Relaxed structures: Mn3Fe3Ge2

A uniaxial stress strained Mn3Fe3Ge2 along [0001]. Positive strain is tensile. The atoms and the rest of the lattice relaxed, so that the only stress is the imposed one.

Mn3Fe3Ge2 (P-6m2), spin-polarized, relaxed in PBEsol (Quantum ESPRESSO):
{"group": "P-6m2", "cell": {"a": 5.086, "c": 4.083}, "sites": [["Fe", "3k", 0.0109, 0.5054, 0.5], ["Ge", "1b", 0, 0, 0.5], ["Ge", "1e", "2/3", "1/3", 0], ["Mn", "3j", 0.1734, 0.3468, 0]]}

Mn3Fe3Ge2 (P-6m2), -1.5% uniaxial strain along [0001], spin-polarized, relaxed in PBEsol (Quantum ESPRESSO):
{"group": "P-6m2", "cell": {"a": 5.11, "c": 4.021}, "sites": [["Fe", "3k", 0.0114, 0.5057, 0.5], ["Ge", "1b", 0, 0, 0.5], ["Ge", "1e", "2/3", "1/3", 0], ["Mn", "3j", 0.1736, 0.3472, 0]]}

Mn3Fe3Ge2 (P-6m2), -3% uniaxial strain along [0001], spin-polarized, relaxed in PBEsol (Quantum ESPRESSO):
{"group": "P-6m2", "cell": {"a": 5.136, "c": 3.96}, "sites": [["Fe", "3k", 0.0119, 0.5059, 0.5], ["Ge", "1b", 0, 0, 0.5], ["Ge", "1e", "2/3", "1/3", 0], ["Mn", "3j", 0.1738, 0.3476, 0]]}

Mn3Fe3Ge2 (P-6m2), -4.5% uniaxial strain along [0001], spin-polarized, relaxed in PBEsol (Quantum ESPRESSO):
{"group": "P-6m2", "cell": {"a": 5.164, "c": 3.898}, "sites": [["Fe", "3k", 0.0123, 0.5061, 0.5], ["Ge", "1b", 0, 0, 0.5], ["Ge", "1e", "2/3", "1/3", 0], ["Mn", "3j", 0.174, 0.348, 0]]}

Mn3Fe3Ge2 (P-6m2), -4.5% uniaxial strain along [0001], other dimensions held, spin-polarized, relaxed in PBEsol (Quantum ESPRESSO):
{"group": "P-6m2", "cell": {"a": 5.087, "c": 3.898}, "sites": [["Fe", "3k", 0.01, 0.505, 0.5], ["Ge", "1b", 0, 0, 0.5], ["Ge", "1e", "2/3", "1/3", 0], ["Mn", "3j", 0.1733, 0.3466, 0]]}
